Relaxed structures: MnTiF6

One point defect at a time was put into MnTiF6: Ti vacancy; Mn vacancy; He interstitial. The perfect cell has 32 atoms. Its lattice was held, and the atoms relaxed.

MnTiF6 (Fm-3m), spin-polarized, relaxed in r2SCAN (our DFT code):
{"group": "Fm-3m", "cell": {"a": 7.922}, "sites": [["F", "24e", 0, 0, 0.2636], ["Mn", "4a", 0, 0, 0], ["Ti", "4b", 0, 0, 0.5]]}

MnTiF6 (Fm-3m), spin-polarized, relaxed in LDA (CP2K):
{"group": "Fm-3m", "cell": {"a": 7.784}, "sites": [["F", "24e", 0, 0, 0.2615], ["Mn", "4a", 0, 0, 0], ["Ti", "4b", 0, 0, 0.5]]}

A neutral Ti vacancy in MnTiF6 (Fm-3m), 32-atom cell, spin-polarized, relaxed in r2SCAN (our DFT code):
{"group": "Pm-3m", "cell": {"a": 7.922}, "sites": [["F", "6e", 0, 0, 0.2596], ["F", "6f", 0.2184, 0.5, 0.5], ["F", "12h", 0, 0.2365, 0.5], ["Mn", "1a", 0, 0, 0], ["Mn", "3c", 0, 0.5, 0.5], ["Ti", "3d", 0, 0, 0.5]]}

A neutral Ti vacancy in MnTiF6 (Fm-3m), 32-atom cell, spin-polarized, relaxed in PBEsol (our DFT code):
{"group": "Pm-3m", "cell": {"a": 7.902}, "sites": [["F", "6e", 0, 0, 0.2599], ["F", "6f", 0.2182, 0.5, 0.5], ["F", "12h", 0, 0.2374, 0.5], ["Mn", "1a", 0, 0, 0], ["Mn", "3c", 0, 0.5, 0.5], ["Ti", "3d", 0, 0, 0.5]]}

A neutral Ti vacancy in MnTiF6 (Fm-3m), 32-atom cell, spin-polarized, relaxed in r2SCAN+rVV10 (our DFT code):
{"group": "Pm-3m", "cell": {"a": 7.901}, "sites": [["F", "6e", 0, 0, 0.2592], ["F", "6f", 0.2191, 0.5, 0.5], ["F", "12h", 0, 0.237, 0.5], ["Mn", "1a", 0, 0, 0], ["Mn", "3c", 0, 0.5, 0.5], ["Ti", "3d", 0, 0, 0.5]]}

A neutral Mn vacancy in MnTiF6 (Fm-3m), 32-atom cell, spin-polarized, relaxed in r2SCAN (our DFT code):
{"group": "Pm-3m", "cell": {"a": 7.922}, "sites": [["F", "6e", 0, 0, 0.277], ["F", "6f", 0.2636, 0.5, 0.5], ["F", "12h", 0, 0.2515, 0.5], ["Mn", "3c", 0, 0.5, 0.5], ["Ti", "1b", 0.5, 0.5, 0.5], ["Ti", "3d", 0, 0, 0.5]]}

A neutral Mn vacancy in MnTiF6 (Fm-3m), 32-atom cell, spin-polarized, relaxed in PBEsol (our DFT code):
{"group": "Pm-3m", "cell": {"a": 7.902}, "sites": [["F", "6e", 0, 0, 0.2766], ["F", "6f", 0.2631, 0.5, 0.5], ["F", "12h", 0, 0.252, 0.5], ["Mn", "3c", 0, 0.5, 0.5], ["Ti", "1b", 0.5, 0.5, 0.5], ["Ti", "3d", 0, 0, 0.5]]}

A neutral Mn vacancy in MnTiF6 (Fm-3m), 32-atom cell, spin-polarized, relaxed in r2SCAN+rVV10 (our DFT code):
{"group": "Pm-3m", "cell": {"a": 7.901}, "sites": [["F", "6e", 0, 0, 0.2763], ["F", "6f", 0.2633, 0.5, 0.5], ["F", "12h", 0, 0.2516, 0.5], ["Mn", "3c", 0, 0.5, 0.5], ["Ti", "1b", 0.5, 0.5, 0.5], ["Ti", "3d", 0, 0, 0.5]]}

A neutral Mn vacancy in MnTiF6 (Fm-3m), 32-atom cell, spin-polarized, relaxed in LDA (CP2K):
{"group": "Pm-3m", "cell": {"a": 7.784}, "sites": [["F", "6e", 0, 0, 0.2743], ["F", "6f", 0.2616, 0.5, 0.5], ["F", "12h", 0, 0.252, 0.5], ["Mn", "3c", 0, 0.5, 0.5], ["Ti", "1b", 0.5, 0.5, 0.5], ["Ti", "3d", 0, 0, 0.5]]}

A neutral He interstitial in MnTiF6 (Fm-3m), 32-atom cell, spin-polarized, relaxed in r2SCAN (our DFT code):
{"group": "P-43m", "cell": {"a": 7.922}, "sites": [["F", "12i", 0.0133, 0.2497, 0.2497], ["F", "12i", 0.2495, 0.2495, 0.4861], ["He", "1b", 0.5, 0.5, 0.5], ["Mn", "4e", 0.2503, 0.2503, 0.7497], ["Ti", "4e", 0.2496, 0.2496, 0.2496]]}

A neutral He interstitial in MnTiF6 (Fm-3m), 32-atom cell, spin-polarized, relaxed in PBEsol (our DFT code):
{"group": "P-43m", "cell": {"a": 7.902}, "sites": [["F", "12i", 0.0126, 0.2496, 0.2496], ["F", "12i", 0.2493, 0.2493, 0.4867], ["He", "1b", 0.5, 0.5, 0.5], ["Mn", "4e", 0.2503, 0.2503, 0.7497], ["Ti", "4e", 0.2496, 0.2496, 0.2496]]}

A neutral He interstitial in MnTiF6 (Fm-3m), 32-atom cell, spin-polarized, relaxed in r2SCAN+rVV10 (our DFT code):
{"group": "P-43m", "cell": {"a": 7.901}, "sites": [["F", "12i", 0.0129, 0.2497, 0.2497], ["F", "12i", 0.2495, 0.2495, 0.4864], ["He", "1b", 0.5, 0.5, 0.5], ["Mn", "4e", 0.2503, 0.2503, 0.7497], ["Ti", "4e", 0.2496, 0.2496, 0.2496]]}
